Relaxed structures: InGa3O6

Biaxial strain was applied to InGa3O6 in the (010) plane. Positive strain is tensile. Indices refer to the conventional cell of the ordered crystal (Cm). The atoms and the rest of the lattice relaxed, so that the only stress is the imposed one.

InGa3O6 (Cm), -1% biaxial strain in the (010) plane, relaxed in PBE:
{"group": "Cm", "cell": {"a": 12.669, "b": 3.194, "c": 5.944, "beta": 102.89}, "sites": [["Ga", "2a", 0.0955, 0, 0.798], ["Ga", "2a", 0.1546, 0.5, 0.3069], ["Ga", "2a", 0.4145, 0.5, 0.2079], ["In", "2a", 0.3437, 0, 0.6819], ["O", "2a", 0.0167, 0.5, 0.7543], ["O", "2a", 0.1581, 0, 0.112], ["O", "2a", 0.1666, 0, 0.5515], ["O", "2a", 0.3224, 0.5, 0.4177], ["O", "2a", 0.3334, 0.5, 0.9105], ["O", "2a", 0.4944, 0, 0.2591]]}

InGa3O6 (Cm), -2% biaxial strain in the (010) plane, relaxed in PBE:
{"group": "Cm", "cell": {"a": 12.541, "b": 3.215, "c": 5.883, "beta": 102.89}, "sites": [["Ga", "2a", 0.0949, 0, 0.7975], ["Ga", "2a", 0.1553, 0.5, 0.3057], ["Ga", "2a", 0.4153, 0.5, 0.2087], ["In", "2a", 0.3433, 0, 0.6836], ["O", "2a", 0.0168, 0.5, 0.7551], ["O", "2a", 0.1594, 0, 0.1119], ["O", "2a", 0.1658, 0, 0.5496], ["O", "2a", 0.3228, 0.5, 0.4195], ["O", "2a", 0.3318, 0.5, 0.9107], ["O", "2a", 0.4945, 0, 0.2577]]}

InGa3O6 (Cm), -3% biaxial strain in the (010) plane, relaxed in PBE:
{"group": "Cm", "cell": {"a": 12.413, "b": 3.238, "c": 5.823, "beta": 102.89}, "sites": [["Ga", "2a", 0.0837, 0, 0.7904], ["Ga", "2a", 0.344, 0, 0.6958], ["Ga", "2a", 0.4058, 0.5, 0.2033], ["In", "2a", 0.1573, 0.5, 0.3144], ["O", "2a", 0.0054, 0.5, 0.7437], ["O", "2a", 0.1696, 0, 0.0888], ["O", "2a", 0.1768, 0, 0.5783], ["O", "2a", 0.3351, 0.5, 0.4527], ["O", "2a", 0.3392, 0.5, 0.8883], ["O", "2a", 0.4831, 0, 0.2442]]}

InGa3O6 (Cm), -3% biaxial strain in the (010) plane, other dimensions held, relaxed in PBE:
{"group": "Cm", "cell": {"a": 12.413, "b": 3.173, "c": 5.823, "beta": 102.89}, "sites": [["Ga", "2a", 0.0959, 0, 0.7975], ["Ga", "2a", 0.1564, 0.5, 0.3051], ["Ga", "2a", 0.415, 0.5, 0.2087], ["In", "2a", 0.3428, 0, 0.6861], ["O", "2a", 0.0163, 0.5, 0.7556], ["O", "2a", 0.1628, 0, 0.1112], ["O", "2a", 0.1649, 0, 0.5463], ["O", "2a", 0.3237, 0.5, 0.4221], ["O", "2a", 0.3269, 0.5, 0.9129], ["O", "2a", 0.4952, 0, 0.2546]]}
